Computed properties of Ti2Pt2GePb (R3m)

Ti2Pt2GePb was built from Ti2Pt2GeSi (R3m; itself made from TiPtGe by substitution) by replacing Si by Pb.

Our DFT code relaxed the cell in r2SCAN, with our DFT code's soft PAW datasets, plane waves to 500 eV, Gaussian smearing of 0.02 eV. That geometry also served for the hybrid HSE06 (VASP). A copy was also relaxed with PBEsol (VASP) and the machine-learned potential PET-OMAD-S.

Computing times, on virtual CPUs of a shared AMD EPYC server
Method | k-points | One run
r2SCAN (our DFT code) | 7×7×7 | 50 s on 1 CPU
PBEsol (VASP) | 7×7×7 | not given
rSCAN (VASP) | 7×7×7 | not given
HSE06 (VASP) | 4×4×4 | not given
B3LYP (our DFT code) | 4×4×4 | 76 s on 1 CPU
PET-OMAD-S | n/a | under 1 s on 1 CPU
One run is the wall time to compute the 6-atom cell from scratch, at fixed geometry with those k-points, plus any analysis of its bands, orbitals and charges, which differs between methods.

Spin-orbit coupling is left out of the properties listed below, though the crystal holds Pb and Pt.

Trigonal, R3m (No. 160, hexagonal axes), with a = 4.305 Å, c = 21.477 Å
Pb 3a (0, 0, 0.7521)
Ti 3a (0, 0, 0.9969), 3a (0, 0, 0.5040)
Ge 3a (0, 0, 0.2497)
Pt 3a (0, 0, 0.8797), 3a (0, 0, 0.3677)

Band gap (eV): r2SCAN gives 0.84, HSE06 gives 1.12, PBEsol gives 0.73
Formation energy (eV/atom): r2SCAN gives −0.785, PBEsol gives −0.683, PET-OMAD-S gives −0.688
Volume per atom (Å³): r2SCAN gives 19.15, PBEsol gives 18.84, PET-OMAD-S gives 18.84
Bulk modulus (GPa): PBEsol gives 149, PET-OMAD-S gives 144
Harmonic-mean electron mass (m_e): r2SCAN gives 1.747, PBEsol gives 0.666
Harmonic-mean hole mass (m_e): r2SCAN gives 0.63, PBEsol gives 0.66
Shear modulus (GPa): PBEsol gives 55, PET-OMAD-S gives 55

In r2SCAN the gap is indirect; the valence edge is mainly Ti d; the conduction edge is mainly Ti d. The hybrid B3LYP in our DFT code disagrees on the band gap, giving 1.60 eV.

At 0 K, r2SCAN finds no imaginary vibration at the zone centre.